Relaxed structures: YNbC2

In YNbC2, every Nb atom was replaced by Hf or Ta. Each began in the structure of YNbC2, and the atoms and the lattice relaxed within its symmetry.

YHfC2 (R-3m), held on the lattice of YNbC2, relaxed in PBEsol:
{"group": "R-3m", "cell": {"a": 3.278, "c": 16.63}, "sites": [["C", "6c", 0, 0, 0.2419], ["Hf", "3b", 0, 0, 0.5], ["Y", "3a", 0, 0, 0]]}
